In4AlGa5As8Bi2 (C2)

In4AlGa5As8Bi2 was derived from In2Al3As4Sb (I-4m2; itself made from AlAs by substitution) by replacing Sb by Bi, then replacing 83.3% of the Al by Ga in an ordered pattern.

Method
VASP relaxed the cell in r2SCAN, with PBE PAW potentials (Al, Ga_d, As, In_d, Bi_d), a 450 eV cutoff, Gaussian smearing of 0.02 eV. A copy was also relaxed with PBEsol (GPAW) and the machine-learned potential PET-OMat-S.

Computing times, on virtual CPUs of a shared Intel Xeon server
Method | k-points | One run
r2SCAN (VASP) | 3×3×3 | not given
r2SCAN (GPAW) | 3×3×3 | 41 min on 8 CPUs
PBEsol (GPAW) | 3×3×3 | 3.6 min on 8 CPUs
HSEsol (VASP) | 2×2×2 | not given
HSE06 (VASP) | 2×2×2 | not given
PET-OMat-S | n/a | under 1 s on 1 CPU
One run is the wall time to compute the 20-atom cell from scratch, at fixed geometry with those k-points, plus any analysis of its bands, orbitals and charges, which differs between methods.

Structure
The crystal is monoclinic (C2). Its primitive cell in fractional coordinates:
a, b, c = 5.977, 5.974, 15.305 Å; α, β, γ = 89.99°, 78.74°, 89.96°
Ga 0.3055 0.5 0.389
Ga 0.8055 0 0.389
Ga 0.1956 0 0.6087
Ga 0.0001 0 0.9999
Ga 0.4999 0.5 0.0001
Al 0.6932 0.5 0.6136
As 0.901 0.2487 0.7005
As 0.3985 0.7513 0.7005
As 0.2949 0.2502 0.9106
As 0.7944 0.7498 0.9106
As 0.7054 0.25 0.0894
As 0.2052 0.75 0.0894
As 0.1004 0.2499 0.2993
As 0.6002 0.7501 0.2993
In 0.097 0.5 0.806
In 0.597 0 0.806
In 0.403 0 0.1939
In 0.903 0.5 0.1941
Bi 0.5028 0.2527 0.5
Bi 0.9973 0.7473 0.5

Properties
Method | Formation energy (eV/atom) | Volume per atom (Å³) | Bulk modulus (GPa)
r2SCAN | −0.310 | 26.80 | n/a
PBEsol | −0.168 | 26.66 | n/a
PET-OMat-S | −0.191 | 27.96 | 48

It has no band gap in r2SCAN. The tight-binding model GFN1-xTB has no result, as it failed a test of convergence.

Stability
At 0 K, PET-OMat-S finds no imaginary vibration in a supercell of 80 atoms. Its r2SCAN energy of mixing from In2Al3As4Bi and In2Ga3As4Bi in the I-4m2 structure is +5 meV/atom.